Relaxed structures: Li2ClBr

In Li2ClBr, every Li atom was replaced by Na or K. Each began in the structure of Li2ClBr, and the atoms and the lattice relaxed within its symmetry.

Li2ClBr (R-3m), relaxed in HSE06 (VASP):
{"group": "R-3m", "cell": {"a": 3.748, "c": 18.343}, "sites": [["Br", "3a", 0, 0, 0], ["Cl", "3b", 0, 0, 0.5], ["Li", "6c", 0, 0, 0.2457]]}

Li2ClBr (R-3m), relaxed in PBEsol (VASP):
{"group": "R-3m", "cell": {"a": 3.708, "c": 18.142}, "sites": [["Br", "3a", 0, 0, 0], ["Cl", "3b", 0, 0, 0.5], ["Li", "6c", 0, 0, 0.2454]]}

Li2ClBr (R-3m), relaxed in BEEF-vdW (VASP):
{"group": "R-3m", "cell": {"a": 3.768, "c": 18.456}, "sites": [["Br", "3a", 0, 0, 0], ["Cl", "3b", 0, 0, 0.5], ["Li", "6c", 0, 0, 0.2457]]}

Li2ClBr (R-3m), relaxed in PBEsol+D3(BJ) (GPAW):
{"group": "R-3m", "cell": {"a": 3.653, "c": 17.858}, "sites": [["Br", "3a", 0, 0, 0], ["Cl", "3b", 0, 0, 0.5], ["Li", "6c", 0, 0, 0.2453]]}

Li2ClBr (R-3m), relaxed in r2SCAN+rVV10 (VASP):
{"group": "R-3m", "cell": {"a": 3.725, "c": 18.212}, "sites": [["Br", "3a", 0, 0, 0], ["Cl", "3b", 0, 0, 0.5], ["Li", "6c", 0, 0, 0.2455]]}

Li2ClBr (R-3m), relaxed in LDA (SIESTA):
{"group": "R-3m", "cell": {"a": 3.661, "c": 17.881}, "sites": [["Br", "3a", 0, 0, 0], ["Cl", "3b", 0, 0, 0.5], ["Li", "6c", 0, 0, 0.2452]]}

Na2ClBr (R-3m), relaxed in HSE06 (VASP):
{"group": "R-3m", "cell": {"a": 4.119, "c": 20.17}, "sites": [["Br", "3a", 0, 0, 0], ["Cl", "3b", 0, 0, 0.5], ["Na", "6c", 0, 0, 0.2458]]}

Na2ClBr (R-3m), relaxed in r2SCAN (VASP):
{"group": "R-3m", "cell": {"a": 4.078, "c": 19.969}, "sites": [["Br", "3a", 0, 0, 0], ["Cl", "3b", 0, 0, 0.5], ["Na", "6c", 0, 0, 0.2456]]}

Na2ClBr (R-3m), relaxed in BEEF-vdW (VASP):
{"group": "R-3m", "cell": {"a": 4.151, "c": 20.394}, "sites": [["Br", "3a", 0, 0, 0], ["Cl", "3b", 0, 0, 0.5], ["Na", "6c", 0, 0, 0.2458]]}

Na2ClBr (R-3m), relaxed in PBEsol+D3(BJ) (GPAW):
{"group": "R-3m", "cell": {"a": 3.995, "c": 19.578}, "sites": [["Br", "3a", 0, 0, 0], ["Cl", "3b", 0, 0, 0.5], ["Na", "6c", 0, 0, 0.2455]]}

Na2ClBr (R-3m), relaxed in r2SCAN+rVV10 (VASP):
{"group": "R-3m", "cell": {"a": 4.038, "c": 19.861}, "sites": [["Br", "3a", 0, 0, 0], ["Cl", "3b", 0, 0, 0.5], ["Na", "6c", 0, 0, 0.2454]]}

Na2ClBr (R-3m), relaxed in LDA (SIESTA):
{"group": "R-3m", "cell": {"a": 3.99, "c": 19.573}, "sites": [["Br", "3a", 0, 0, 0], ["Cl", "3b", 0, 0, 0.5], ["Na", "6c", 0, 0, 0.2455]]}

K2ClBr (R-3m), relaxed in HSE06 (VASP):
{"group": "R-3m", "cell": {"a": 4.599, "c": 22.575}, "sites": [["Br", "3a", 0, 0, 0], ["Cl", "3b", 0, 0, 0.5], ["K", "6c", 0, 0, 0.2461]]}

K2ClBr (R-3m), relaxed in BEEF-vdW (VASP):
{"group": "R-3m", "cell": {"a": 4.667, "c": 22.891}, "sites": [["Br", "3a", 0, 0, 0], ["Cl", "3b", 0, 0, 0.5], ["K", "6c", 0, 0, 0.2461]]}

K2ClBr (R-3m), relaxed in PBEsol+D3(BJ) (GPAW):
{"group": "R-3m", "cell": {"a": 4.417, "c": 21.694}, "sites": [["Br", "3a", 0, 0, 0], ["Cl", "3b", 0, 0, 0.5], ["K", "6c", 0, 0, 0.2458]]}

K2ClBr (R-3m), relaxed in r2SCAN+rVV10 (VASP):
{"group": "R-3m", "cell": {"a": 4.516, "c": 22.149}, "sites": [["Br", "3a", 0, 0, 0], ["Cl", "3b", 0, 0, 0.5], ["K", "6c", 0, 0, 0.2459]]}
